Relaxed structures: Mg3CdF8

One point defect at a time was put into Mg3CdF8: F vacancy (next to 3 Mg); Mg vacancy (site 1 of 2); Mg vacancy (site 2 of 2). The perfect cell has 24 atoms. Its lattice was held, and the atoms relaxed.

A neutral F vacancy (next to 3 Mg) in Mg3CdF8 (Cmmm), 24-atom cell, relaxed in PBEsol (VASP):
{"group": "Imm2", "cell": {"a": 6.685, "b": 12.699, "c": 6.769}, "sites": [["Cd", "4d", 0, 0.2482, 0.9851], ["F", "2a", 0, 0, 0.3019], ["F", "2a", 0, 0, 0.7031], ["F", "2b", 0, 0.5, 0.3289], ["F", "4d", 0, 0.241, 0.3101], ["F", "4d", 0, 0.2447, 0.6635], ["F", "8e", 0.2029, 0.393, 0.0002], ["F", "8e", 0.217, 0.1081, 0.0142], ["Mg", "2a", 0, 0, 0.0048], ["Mg", "2b", 0, 0.5, 0.0432], ["Mg", "4d", 0, 0.1164, 0.4957], ["Mg", "4d", 0, 0.3642, 0.4772]]}

A neutral Mg vacancy (site 1 of 2) in Mg3CdF8 (Cmmm), 24-atom cell, spin-polarized, relaxed in PBEsol (VASP):
23
Lattice="0 0 6.685 0 -6.7692 0 6.3495 3.3846 -3.3425" pbc="T T T"
F 4.865 -3.385 -2.058
F 4.899 0 -1.368
F 3.008 -4.675 0
Mg 1.527 -3.385 0
F 3.008 -2.094 0
Mg 0.005 0 0
Cd 3.167 0 0
Mg 6.343 0 0
F 1.433 0 1.36
F 4.899 0 1.368
F 1.499 -3.385 1.988
F 4.865 -3.385 2.058
F 0.206 -5.31 3.342
Cd 3.186 -3.385 3.342
F 0.206 -1.459 3.342
F 6.346 -1.323 3.342
F 3.175 -1.188 3.342
Mg 1.462 0 3.342
Mg 4.824 0 3.342
F 3.175 1.188 3.342
F 6.346 1.323 3.342
F 1.499 -3.385 4.697
F 1.433 0 5.325

A neutral Mg vacancy (site 2 of 2) in Mg3CdF8 (Cmmm), 24-atom cell, spin-polarized, relaxed in PBEsol (VASP):
{"group": "Immm", "cell": {"a": 6.685, "b": 6.769, "c": 12.699}, "sites": [["Cd", "4i", 0, 0, 0.2411], ["F", "4g", 0, 0.3366, 0], ["F", "4h", 0, 0.2992, 0.5], ["F", "8l", 0, 0.3216, 0.2524], ["F", "8m", 0.2001, 0, 0.3806], ["F", "8m", 0.2119, 0, 0.1171], ["Mg", "2c", 0, 0, 0.5], ["Mg", "4j", 0, 0.5, 0.1294], ["Mg", "4j", 0, 0.5, 0.3823]]}
